Relaxed structures: Cr

In pure Cr, one Cr atom in 32 (14-fold site) was replaced by Li, Mg or Si. All runs used one cell of 32 atoms, in which the atoms and the lattice relaxed.

Cr (Pm-3n), relaxed in HSEsol:
{"group": "Pm-3n", "cell": {"a": 4.443}, "sites": [["Cr", "2a", 0, 0, 0], ["Cr", "6d", 0, 0.25, 0.5]]}

Li substituting for Cr (14-fold site) in Cr (Pm-3n), 1 in 32, relaxed in r2SCAN:
{"group": "I-4m2", "cell": {"a": 9.006, "c": 9.033}, "sites": [["Cr", "2b", 0, 0, 0.5], ["Cr", "2c", 0, 0.5, 0.25], ["Cr", "2d", 0, 0.5, 0.75], ["Cr", "4e", 0, 0, 0.2554], ["Cr", "4f", 0, 0.5, 0.5003], ["Cr", "8i", 0, 0.2475, 0.8753], ["Cr", "8i", 0, 0.2508, 0.3754], ["Cr", "16j", 0.1249, 0.2507, 0.6246], ["Cr", "16j", 0.1254, 0.2489, 0.1256], ["Li", "2a", 0, 0, 0]]}

Li substituting for Cr (14-fold site) in Cr (Pm-3n), 1 in 32, relaxed in PBEsol:
{"group": "I-4m2", "cell": {"a": 8.965, "c": 8.987}, "sites": [["Cr", "2b", 0, 0, 0.5], ["Cr", "2c", 0, 0.5, 0.25], ["Cr", "2d", 0, 0.5, 0.75], ["Cr", "4e", 0, 0, 0.2551], ["Cr", "4f", 0, 0.5, 0.5001], ["Cr", "8i", 0, 0.2483, 0.875], ["Cr", "8i", 0, 0.2508, 0.3752], ["Cr", "16j", 0.125, 0.2505, 0.6245], ["Cr", "16j", 0.1252, 0.2489, 0.1253], ["Li", "2a", 0, 0, 0]]}

Li substituting for Cr (14-fold site) in Cr (Pm-3n), 1 in 32, relaxed in r2SCAN+rVV10:
{"group": "I-4m2", "cell": {"a": 8.984, "c": 9.012}, "sites": [["Cr", "2b", 0, 0, 0.5], ["Cr", "2c", 0, 0.5, 0.25], ["Cr", "2d", 0, 0.5, 0.75], ["Cr", "4e", 0, 0, 0.2552], ["Cr", "4f", 0, 0.5, 0.5003], ["Cr", "8i", 0, 0.2476, 0.8752], ["Cr", "8i", 0, 0.2508, 0.3754], ["Cr", "16j", 0.1249, 0.2507, 0.6246], ["Cr", "16j", 0.1254, 0.2488, 0.1256], ["Li", "2a", 0, 0, 0]]}

Li substituting for Cr (14-fold site) in Cr (Pm-3n), 1 in 32, relaxed in HSE06:
{"group": "I-4m2", "cell": {"a": 8.935, "c": 8.98}, "sites": [["Cr", "2b", 0, 0, 0.5], ["Cr", "2c", 0, 0.5, 0.25], ["Cr", "2d", 0, 0.5, 0.75], ["Cr", "4e", 0, 0, 0.257], ["Cr", "4f", 0, 0.5, 0.5004], ["Cr", "8i", 0, 0.2469, 0.8741], ["Cr", "8i", 0, 0.2508, 0.3756], ["Cr", "16j", 0.1251, 0.251, 0.6244], ["Cr", "16j", 0.126, 0.2482, 0.1258], ["Li", "2a", 0, 0, 0]]}

Li substituting for Cr (14-fold site) in Cr (Pm-3n), 1 in 32, relaxed in HSEsol:
{"group": "I-4m2", "cell": {"a": 8.865, "c": 8.912}, "sites": [["Cr", "2b", 0, 0, 0.5], ["Cr", "2c", 0, 0.5, 0.25], ["Cr", "2d", 0, 0.5, 0.75], ["Cr", "4e", 0, 0, 0.2568], ["Cr", "4f", 0, 0.5, 0.5004], ["Cr", "8i", 0, 0.2467, 0.8747], ["Cr", "8i", 0, 0.2508, 0.3756], ["Cr", "16j", 0.125, 0.2511, 0.6245], ["Cr", "16j", 0.1259, 0.2481, 0.1259], ["Li", "2a", 0, 0, 0]]}

Mg substituting for Cr (14-fold site) in Cr (Pm-3n), 1 in 32, relaxed in r2SCAN:
{"group": "I-4m2", "cell": {"a": 9.035, "c": 9.097}, "sites": [["Cr", "2b", 0, 0, 0.5], ["Cr", "2c", 0, 0.5, 0.25], ["Cr", "2d", 0, 0.5, 0.75], ["Cr", "4e", 0, 0, 0.2646], ["Cr", "4f", 0, 0.5, 0.0011], ["Cr", "8i", 0, 0.2512, 0.3751], ["Cr", "8i", 0, 0.2532, 0.8725], ["Cr", "16j", 0.1252, 0.2512, 0.6239], ["Cr", "16j", 0.1259, 0.2505, 0.1255], ["Mg", "2a", 0, 0, 0]]}

Mg substituting for Cr (14-fold site) in Cr (Pm-3n), 1 in 32, relaxed in PBEsol:
{"group": "I-4m2", "cell": {"a": 8.994, "c": 9.053}, "sites": [["Cr", "2b", 0, 0, 0.5], ["Cr", "2c", 0, 0.5, 0.25], ["Cr", "2d", 0, 0.5, 0.75], ["Cr", "4e", 0, 0, 0.2644], ["Cr", "4f", 0, 0.5, 0.0013], ["Cr", "8i", 0, 0.2513, 0.3751], ["Cr", "8i", 0, 0.2538, 0.8724], ["Cr", "16j", 0.1252, 0.2509, 0.6238], ["Cr", "16j", 0.1256, 0.2507, 0.1253], ["Mg", "2a", 0, 0, 0]]}

Mg substituting for Cr (14-fold site) in Cr (Pm-3n), 1 in 32, relaxed in r2SCAN+rVV10:
{"group": "I-4m2", "cell": {"a": 9.013, "c": 9.076}, "sites": [["Cr", "2b", 0, 0, 0.5], ["Cr", "2c", 0, 0.5, 0.25], ["Cr", "2d", 0, 0.5, 0.75], ["Cr", "4e", 0, 0, 0.2644], ["Cr", "4f", 0, 0.5, 0.0011], ["Cr", "8i", 0, 0.2512, 0.3751], ["Cr", "8i", 0, 0.2531, 0.8725], ["Cr", "16j", 0.1252, 0.2512, 0.6239], ["Cr", "16j", 0.1258, 0.2505, 0.1254], ["Mg", "2a", 0, 0, 0]]}

Mg substituting for Cr (14-fold site) in Cr (Pm-3n), 1 in 32, relaxed in HSE06:
{"group": "I-4m2", "cell": {"a": 8.965, "c": 9.043}, "sites": [["Cr", "2b", 0, 0, 0.5], ["Cr", "2c", 0, 0.5, 0.25], ["Cr", "2d", 0, 0.5, 0.75], ["Cr", "4e", 0, 0, 0.2666], ["Cr", "4f", 0, 0.5, 0.0006], ["Cr", "8i", 0, 0.251, 0.3751], ["Cr", "8i", 0, 0.2524, 0.8719], ["Cr", "16j", 0.1258, 0.2518, 0.6238], ["Cr", "16j", 0.127, 0.2503, 0.1256], ["Mg", "2a", 0, 0, 0]]}

Mg substituting for Cr (14-fold site) in Cr (Pm-3n), 1 in 32, relaxed in HSEsol:
{"group": "I-4m2", "cell": {"a": 8.897, "c": 8.968}, "sites": [["Cr", "2b", 0, 0, 0.5], ["Cr", "2c", 0, 0.5, 0.25], ["Cr", "2d", 0, 0.5, 0.75], ["Cr", "4e", 0, 0, 0.2667], ["Cr", "4f", 0, 0.5, 0.0009], ["Cr", "8i", 0, 0.2511, 0.375], ["Cr", "8i", 0, 0.2527, 0.872], ["Cr", "16j", 0.1258, 0.2517, 0.6238], ["Cr", "16j", 0.1267, 0.2504, 0.1253], ["Mg", "2a", 0, 0, 0]]}

Si substituting for Cr (14-fold site) in Cr (Pm-3n), 1 in 32, relaxed in r2SCAN:
{"group": "I-4m2", "cell": {"a": 8.996, "c": 9.062}, "sites": [["Cr", "2b", 0, 0, 0.5], ["Cr", "2c", 0, 0.5, 0.25], ["Cr", "2d", 0, 0.5, 0.75], ["Cr", "4e", 0, 0, 0.2582], ["Cr", "4f", 0, 0.5, 0.0003], ["Cr", "8i", 0, 0.2501, 0.8744], ["Cr", "8i", 0, 0.2511, 0.3754], ["Cr", "16j", 0.1246, 0.2483, 0.1243], ["Cr", "16j", 0.125, 0.2506, 0.6244], ["Si", "2a", 0, 0, 0]]}

Si substituting for Cr (14-fold site) in Cr (Pm-3n), 1 in 32, relaxed in PBEsol:
{"group": "I-4m2", "cell": {"a": 8.958, "c": 9.016}, "sites": [["Cr", "2b", 0, 0, 0.5], ["Cr", "2c", 0, 0.5, 0.25], ["Cr", "2d", 0, 0.5, 0.75], ["Cr", "4e", 0, 0, 0.2578], ["Cr", "4f", 0, 0.5, 0.0005], ["Cr", "8i", 0, 0.2503, 0.8745], ["Cr", "8i", 0, 0.2512, 0.3753], ["Cr", "16j", 0.1247, 0.2486, 0.1242], ["Cr", "16j", 0.1251, 0.2505, 0.6244], ["Si", "2a", 0, 0, 0]]}

Si substituting for Cr (14-fold site) in Cr (Pm-3n), 1 in 32, relaxed in r2SCAN+rVV10:
{"group": "I-4m2", "cell": {"a": 8.975, "c": 9.04}, "sites": [["Cr", "2b", 0, 0, 0.5], ["Cr", "2c", 0, 0.5, 0.25], ["Cr", "2d", 0, 0.5, 0.75], ["Cr", "4e", 0, 0, 0.2581], ["Cr", "4f", 0, 0.5, 0.0004], ["Cr", "8i", 0, 0.2502, 0.8744], ["Cr", "8i", 0, 0.2512, 0.3754], ["Cr", "16j", 0.1246, 0.2483, 0.1242], ["Cr", "16j", 0.125, 0.2506, 0.6244], ["Si", "2a", 0, 0, 0]]}

Si substituting for Cr (14-fold site) in Cr (Pm-3n), 1 in 32, relaxed in HSE06:
{"group": "I-4m2", "cell": {"a": 8.927, "c": 9.007}, "sites": [["Cr", "2b", 0, 0, 0.5], ["Cr", "2c", 0, 0.5, 0.25], ["Cr", "2d", 0, 0.5, 0.75], ["Cr", "4e", 0, 0, 0.2598], ["Cr", "4f", 0, 0.5, 0.0002], ["Cr", "8i", 0, 0.2498, 0.874], ["Cr", "8i", 0, 0.251, 0.3755], ["Cr", "16j", 0.125, 0.2483, 0.1243], ["Cr", "16j", 0.1253, 0.2508, 0.6242], ["Si", "2a", 0, 0, 0]]}

Si substituting for Cr (14-fold site) in Cr (Pm-3n), 1 in 32, relaxed in HSEsol:
{"group": "I-4m2", "cell": {"a": 8.861, "c": 8.936}, "sites": [["Cr", "2b", 0, 0, 0.5], ["Cr", "2c", 0, 0.5, 0.25], ["Cr", "2d", 0, 0.5, 0.75], ["Cr", "4e", 0, 0, 0.2602], ["Cr", "4f", 0, 0.5, 0.0003], ["Cr", "8i", 0, 0.25, 0.8739], ["Cr", "8i", 0, 0.2511, 0.3755], ["Cr", "16j", 0.1249, 0.2484, 0.1242], ["Cr", "16j", 0.1253, 0.2508, 0.6242], ["Si", "2a", 0, 0, 0]]}
